Relaxed structures: Mg3Zn3S5Se

Films of Mg3Zn3S5Se with (010) faces were cut to different thicknesses. Each has the bulk's composition, and bare surfaces. Indices refer to the conventional cell of the ordered crystal (Cm). The in-plane lattice was held at the bulk's, and all atoms relaxed.

Mg3Zn3S5Se (Cm), relaxed in PBEsol:
{"group": "Cm", "cell": {"a": 6.78, "b": 11.804, "c": 6.786, "beta": 109.09}, "sites": [["Mg", "2a", 0.1509, 0, 0.4943], ["Mg", "4b", 0.1682, 0.1693, 0.9994], ["S", "2a", 0.033, 0, 0.1168], ["S", "4b", 0.0337, 0.1737, 0.6174], ["S", "4b", 0.0499, 0.3388, 0.1338], ["Se", "2a", 0.0509, 0.5, 0.6314], ["Zn", "2a", 0.1717, 0.5, 0.0125], ["Zn", "4b", 0.1699, 0.3302, 0.4969]]}

Mg3Zn3S5Se (Cm), relaxed in r2SCAN:
{"group": "Cm", "cell": {"a": 6.811, "b": 11.843, "c": 6.817, "beta": 109.2}, "sites": [["Mg", "2a", 0.1516, 0, 0.4944], ["Mg", "4b", 0.1678, 0.1689, 0.9995], ["S", "2a", 0.0339, 0, 0.1179], ["S", "4b", 0.0349, 0.1728, 0.6184], ["S", "4b", 0.0488, 0.3379, 0.1326], ["Se", "2a", 0.05, 0.5, 0.6307], ["Zn", "2a", 0.1715, 0.5, 0.0124], ["Zn", "4b", 0.17, 0.33, 0.4968]]}

The (010) surface of Mg3Zn3S5Se (Cm), 5.9 Å film, relaxed in HSE06:
12
Lattice="6.843 -0.0096 0 -2.246 6.4564 0 0 0 17.1014" pbc="T T F"
S 1.519 3.011 6.442
S 3.784 6.166 6.525
Mg -0.628 2.077 6.829
Zn 1.776 5.198 6.911
Mg 2.552 2.314 8.551
S 4.864 3.083 8.551
Zn 4.757 5.461 8.551
Se 0.288 6.214 8.551
Zn 1.776 5.198 10.191
Mg -0.628 2.077 10.273
S 3.784 6.166 10.577
S 1.519 3.011 10.66

The (010) surface of Mg3Zn3S5Se (Cm), 5.9 Å film, relaxed in PBEsol:
12
Lattice="6.7858 0.0003 0 -2.218 6.4074 0 0 0 17.1014" pbc="T T F"
S 1.527 2.999 6.422
S 3.763 6.105 6.529
Mg -0.619 2.062 6.837
Zn 1.775 5.154 6.955
Mg 2.524 2.317 8.551
S 4.826 3.093 8.551
Zn 4.703 5.441 8.551
Se 0.276 6.169 8.551
Zn 1.775 5.154 10.146
Mg -0.619 2.062 10.265
S 3.763 6.105 10.573
S 1.527 2.999 10.679

The (010) surface of Mg3Zn3S5Se (Cm), 5.9 Å film, relaxed in r2SCAN:
12
Lattice="6.8174 -0.0058 0 -2.2341 6.4343 0 0 0 17.1014" pbc="T T F"
S 1.519 3.008 6.438
S 3.772 6.14 6.531
Mg -0.63 2.076 6.822
Zn 1.781 5.175 6.936
Mg 2.544 2.308 8.551
S 4.848 3.086 8.551
Zn 4.735 5.45 8.551
Se 0.285 6.19 8.551
Zn 1.781 5.175 10.165
Mg -0.63 2.076 10.28
S 3.772 6.14 10.571
S 1.519 3.008 10.663

The (010) surface of Mg3Zn3S5Se (Cm), 11.8 Å film, relaxed in HSE06:
24
Lattice="6.843 -0.0096 0 -2.246 6.4564 0 0 0 23.0033" pbc="T T F"
S 1.56 2.989 6.408
S 3.811 6.126 6.482
Mg -0.547 2.014 6.891
Zn 1.817 5.162 6.945
Zn 4.83 5.392 8.438
Mg 2.628 2.276 8.459
S 4.928 3.041 8.569
Se 0.332 6.179 8.554
S 3.752 6.186 10.428
S 1.52 3.026 10.544
Mg 6.044 2.184 10.585
Zn 1.53 5.393 10.59
Zn 2.653 2.165 12.414
Mg 4.921 5.412 12.419
S 0.397 6.254 12.46
S 4.875 2.958 12.575
Se 1.455 2.951 14.449
S 3.805 6.269 14.434
Mg 1.505 5.505 14.544
Zn 5.953 2.164 14.566
Zn 2.94 1.934 16.059
Mg -1.67 5.242 16.112
S 4.934 2.897 16.521
S 0.437 6.217 16.595

The (010) surface of Mg3Zn3S5Se (Cm), 11.8 Å film, relaxed in PBEsol:
24
Lattice="6.7858 0.0003 0 -2.218 6.4074 0 0 0 23.0033" pbc="T T F"
S 1.568 2.972 6.413
S 3.789 6.059 6.495
Mg -0.532 1.987 6.93
Zn 1.817 5.113 7.003
Zn 4.784 5.365 8.447
Mg 2.608 2.274 8.482
S 4.897 3.046 8.599
Se 0.325 6.129 8.574
S 3.716 6.144 10.405
Mg 5.997 2.181 10.609
S 1.519 3.025 10.57
Zn 1.521 5.364 10.587
Zn 2.63 2.16 12.416
Mg 4.888 5.385 12.395
S 0.41 6.229 12.433
S 4.825 2.94 12.598
Se 1.434 2.926 14.429
S 3.788 6.25 14.404
Mg 1.499 5.478 14.521
Zn 5.893 2.161 14.557
Zn 2.926 1.909 16
Mg -1.641 5.191 16.074
S 4.898 2.856 16.509
S 0.459 6.175 16.59

The (010) surface of Mg3Zn3S5Se (Cm), 11.8 Å film, relaxed in r2SCAN:
24
Lattice="6.8174 -0.0058 0 -2.2341 6.4343 0 0 0 23.0033" pbc="T T F"
S 1.561 2.986 6.415
S 3.799 6.098 6.495
Mg -0.549 2.01 6.89
Zn 1.821 5.139 6.977
Zn 4.809 5.379 8.446
Mg 2.62 2.271 8.47
S 4.913 3.042 8.576
Se 0.33 6.154 8.563
S 3.737 6.164 10.423
Mg 6.023 2.181 10.589
S 1.521 3.023 10.556
Zn 1.527 5.377 10.589
Zn 2.644 2.16 12.415
Mg 4.906 5.398 12.415
S 0.404 6.24 12.447
S 4.854 2.947 12.58
Se 1.448 2.937 14.44
S 3.796 6.259 14.427
Mg 1.503 5.488 14.534
Zn 5.926 2.162 14.557
Zn 2.938 1.921 16.026
Mg -1.666 5.227 16.113
S 4.916 2.881 16.508
S 0.444 6.203 16.588

The (010) surface of Mg3Zn3S5Se (Cm), 17.7 Å film, relaxed in HSE06:
36
Lattice="6.843 -0.0096 0 -2.246 6.4564 0 0 0 28.9052" pbc="T T F"
S 1.58 2.973 6.39
S 3.833 6.11 6.471
Mg -0.53 2.001 6.864
Zn 1.837 5.147 6.921
Mg 2.644 2.264 8.445
Zn 4.848 5.378 8.431
S 4.944 3.026 8.542
Se 0.351 6.166 8.527
S 3.777 6.165 10.427
Mg 6.064 2.165 10.549
S 1.536 3.012 10.532
Zn 1.551 5.379 10.555
Zn 2.66 2.155 12.419
Mg 4.937 5.398 12.44
S 0.404 6.249 12.414
S 4.883 2.945 12.529
Zn 5.984 2.142 14.453
Se 1.483 2.933 14.453
Mg 1.522 5.497 14.453
S 3.829 6.252 14.453
S 4.883 2.945 16.376
Zn 2.66 2.155 16.486
Mg 4.937 5.398 16.465
S 0.404 6.249 16.491
Mg 6.064 2.165 18.356
S 1.536 3.012 18.373
Zn 1.551 5.379 18.35
S 3.777 6.165 18.478
S 4.944 3.026 20.363
Se 0.351 6.166 20.378
Mg 2.644 2.264 20.46
Zn 4.848 5.378 20.474
Mg -0.53 2.001 22.041
Zn 1.837 5.147 21.984
S 3.833 6.11 22.435
S 1.58 2.973 22.515

The (010) surface of Mg3Zn3S5Se (Cm), 17.7 Å film, relaxed in PBEsol:
36
Lattice="6.7858 0.0003 0 -2.218 6.4074 0 0 0 28.9052" pbc="T T F"
S 1.59 2.956 6.412
S 3.813 6.043 6.504
Mg -0.514 1.974 6.917
Zn 1.838 5.097 6.999
Mg 2.623 2.261 8.487
Zn 4.803 5.35 8.461
S 4.913 3.029 8.586
Se 0.346 6.115 8.567
S 3.743 6.119 10.428
Mg 6.017 2.16 10.585
S 1.535 3.01 10.577
Zn 1.543 5.347 10.573
Zn 2.638 2.147 12.437
Mg 4.903 5.368 12.442
S 0.416 6.221 12.407
S 4.833 2.924 12.562
Zn 5.933 2.135 14.453
Se 1.467 2.905 14.453
Mg 1.515 5.468 14.453
S 3.814 6.228 14.453
S 4.833 2.924 16.344
Zn 2.638 2.147 16.468
Mg 4.903 5.368 16.464
S 0.416 6.221 16.498
Mg 6.017 2.16 18.32
S 1.535 3.01 18.328
Zn 1.543 5.347 18.332
S 3.743 6.119 18.477
S 4.913 3.029 20.319
Se 0.346 6.115 20.338
Mg 2.623 2.261 20.419
Zn 4.803 5.35 20.444
Zn 1.838 5.097 21.906
Mg -0.514 1.974 21.988
S 3.813 6.043 22.401
S 1.59 2.956 22.493

The (010) surface of Mg3Zn3S5Se (Cm), 17.7 Å film, relaxed in r2SCAN:
36
Lattice="6.8174 -0.0058 0 -2.2341 6.4343 0 0 0 28.9052" pbc="T T F"
S 1.58 2.97 6.405
S 3.821 6.082 6.492
Mg -0.532 1.997 6.872
Zn 1.841 5.123 6.963
Zn 4.827 5.365 8.448
Mg 2.635 2.258 8.465
Se 0.349 6.141 8.545
S 4.929 3.027 8.558
S 3.761 6.143 10.43
Mg 6.043 2.162 10.562
S 1.537 3.01 10.554
Zn 1.548 5.362 10.564
Zn 2.652 2.15 12.429
Mg 4.923 5.384 12.442
S 0.411 6.235 12.411
S 4.862 2.934 12.543
Zn 5.962 2.138 14.453
Se 1.476 2.919 14.453
Mg 1.52 5.481 14.453
S 3.822 6.241 14.453
S 4.862 2.934 16.362
Zn 2.652 2.15 16.477
Mg 4.923 5.384 16.463
S 0.411 6.235 16.494
Mg 6.043 2.162 18.343
Zn 1.548 5.362 18.342
S 1.537 3.01 18.351
S 3.761 6.143 18.475
S 4.929 3.027 20.347
Mg 2.635 2.258 20.44
Se 0.349 6.141 20.36
Zn 4.827 5.365 20.457
Zn 1.841 5.123 21.943
Mg -0.532 1.997 22.033
S 3.821 6.082 22.413
S 1.58 2.97 22.5
